Relaxed structures: HfZr2PtTe8

One point defect at a time was put into HfZr2PtTe8: Zr vacancy (site 1 of 2); Zr vacancy (site 2 of 2); Te vacancy (site 3 of 8). The perfect cell has 36 atoms. Its lattice was held, and the atoms relaxed.

A neutral Zr vacancy (site 1 of 2) in HfZr2PtTe8 (P3m1), 36-atom cell, relaxed in r2SCAN+D3(BJ):
{"group": "P31m", "cell": {"a": 6.905, "c": 25.604}, "sites": [["Hf", "1a", 0, 0, 0.2375], ["Hf", "2b", "1/3", "2/3", 0.2375], ["Pt", "1a", 0, 0, 0.9889], ["Pt", "2b", "1/3", "2/3", 0.9894], ["Te", "3c", 0, 0.3208, 0.7028], ["Te", "3c", 0, 0.3328, 0.437], ["Te", "3c", 0, 0.3333, 0.1692], ["Te", "3c", 0, 0.3371, 0.9346], ["Te", "3c", 0, 0.6627, 0.8355], ["Te", "3c", 0, 0.6656, 0.5758], ["Te", "3c", 0, 0.6666, 0.3054], ["Te", "3c", 0, 0.6676, 0.043], ["Zr", "1a", 0, 0, 0.5069], ["Zr", "2b", "1/3", "2/3", 0.5065], ["Zr", "2b", "1/3", "2/3", 0.765]]}

A neutral Zr vacancy (site 1 of 2) in HfZr2PtTe8 (P3m1), 36-atom cell, relaxed in rVV10:
{"group": "P31m", "cell": {"a": 6.995, "c": 25.776}, "sites": [["Hf", "1a", 0, 0, 0.2391], ["Hf", "2b", "1/3", "2/3", 0.239], ["Pt", "1a", 0, 0, 0.9917], ["Pt", "2b", "1/3", "2/3", 0.9925], ["Te", "3c", 0, 0.321, 0.6993], ["Te", "3c", 0, 0.3326, 0.435], ["Te", "3c", 0, 0.3333, 0.17], ["Te", "3c", 0, 0.3367, 0.9361], ["Te", "3c", 0, 0.6653, 0.5747], ["Te", "3c", 0, 0.6666, 0.3075], ["Te", "3c", 0, 0.6674, 0.0475], ["Te", "3c", 0, 0.6682, 0.832], ["Zr", "1a", 0, 0, 0.5054], ["Zr", "2b", "1/3", "2/3", 0.5049], ["Zr", "2b", "1/3", "2/3", 0.7623]]}

A neutral Zr vacancy (site 2 of 2) in HfZr2PtTe8 (P3m1), 36-atom cell, relaxed in r2SCAN+D3(BJ) (doubtful: the cell's symmetry or starting geometry may have kept it from a lower structure):
{"group": "P31m", "cell": {"a": 6.905, "c": 25.604}, "sites": [["Hf", "1a", 0, 0, 0.2313], ["Hf", "2b", "1/3", "2/3", 0.2323], ["Pt", "1a", 0, 0, 0.9962], ["Pt", "2b", "1/3", "2/3", 0.9962], ["Te", "3c", 0, 0.3334, 0.9427], ["Te", "3c", 0, 0.3344, 0.1638], ["Te", "3c", 0, 0.3352, 0.6947], ["Te", "3c", 0, 0.4459, 0.4328], ["Te", "3c", 0, 0.6667, 0.0497], ["Te", "3c", 0, 0.6674, 0.8324], ["Te", "3c", 0, 0.6684, 0.2989], ["Te", "3c", 0, 0.683, 0.5769], ["Zr", "1a", 0, 0, 0.7623], ["Zr", "2b", "1/3", "2/3", 0.5194], ["Zr", "2b", "1/3", "2/3", 0.7629]]}

A neutral Zr vacancy (site 2 of 2) in HfZr2PtTe8 (P3m1), 36-atom cell, relaxed in rVV10 (doubtful: the cell's symmetry or starting geometry may have kept it from a lower structure):
{"group": "P31m", "cell": {"a": 6.995, "c": 25.776}, "sites": [["Hf", "1a", 0, 0, 0.2348], ["Hf", "2b", "1/3", "2/3", 0.2355], ["Pt", "1a", 0, 0, 0.9975], ["Pt", "2b", "1/3", "2/3", 0.9975], ["Te", "3c", 0, 0.3334, 0.9425], ["Te", "3c", 0, 0.3341, 0.1663], ["Te", "3c", 0, 0.3354, 0.6919], ["Te", "3c", 0, 0.4219, 0.4311], ["Te", "3c", 0, 0.6666, 0.0524], ["Te", "3c", 0, 0.6675, 0.8309], ["Te", "3c", 0, 0.668, 0.3028], ["Te", "3c", 0, 0.685, 0.5738], ["Zr", "1a", 0, 0, 0.7602], ["Zr", "2b", "1/3", "2/3", 0.5156], ["Zr", "2b", "1/3", "2/3", 0.7609]]}

A neutral Te vacancy (site 3 of 8) in HfZr2PtTe8 (P3m1), 36-atom cell, relaxed in r2SCAN+D3(BJ):
{"group": "P31m", "cell": {"a": 6.905, "c": 25.604}, "sites": [["Hf", "3c", 0, 0.3343, 0.2387], ["Pt", "3c", 0, 0.3333, 0.9992], ["Te", "1a", 0, 0, 0.053], ["Te", "1a", 0, 0, 0.3058], ["Te", "1a", 0, 0, 0.8313], ["Te", "2b", "1/3", "2/3", 0.053], ["Te", "2b", "1/3", "2/3", 0.3068], ["Te", "2b", "1/3", "2/3", 0.5713], ["Te", "2b", "1/3", "2/3", 0.8313], ["Te", "3c", 0, 0.6667, 0.9454], ["Te", "3c", 0, 0.6669, 0.6931], ["Te", "3c", 0, 0.667, 0.1709], ["Te", "3c", 0, 0.6948, 0.4318], ["Zr", "3c", 0, 0.3335, 0.7621], ["Zr", "3c", 0, 0.3835, 0.4971]]}

A neutral Te vacancy (site 3 of 8) in HfZr2PtTe8 (P3m1), 36-atom cell, relaxed in rVV10:
{"group": "P31m", "cell": {"a": 6.995, "c": 25.776}, "sites": [["Hf", "3c", 0, 0.3346, 0.2395], ["Pt", "3c", 0, 0.3333, 0.9996], ["Te", "1a", 0, 0, 0.0548], ["Te", "1a", 0, 0, 0.307], ["Te", "1a", 0, 0, 0.8308], ["Te", "2b", "1/3", "2/3", 0.0547], ["Te", "2b", "1/3", "2/3", 0.3082], ["Te", "2b", "1/3", "2/3", 0.572], ["Te", "2b", "1/3", "2/3", 0.8308], ["Te", "3c", 0, 0.6667, 0.9444], ["Te", "3c", 0, 0.667, 0.6915], ["Te", "3c", 0, 0.6671, 0.171], ["Te", "3c", 0, 0.6949, 0.4312], ["Zr", "3c", 0, 0.3336, 0.761], ["Zr", "3c", 0, 0.3844, 0.4972]]}
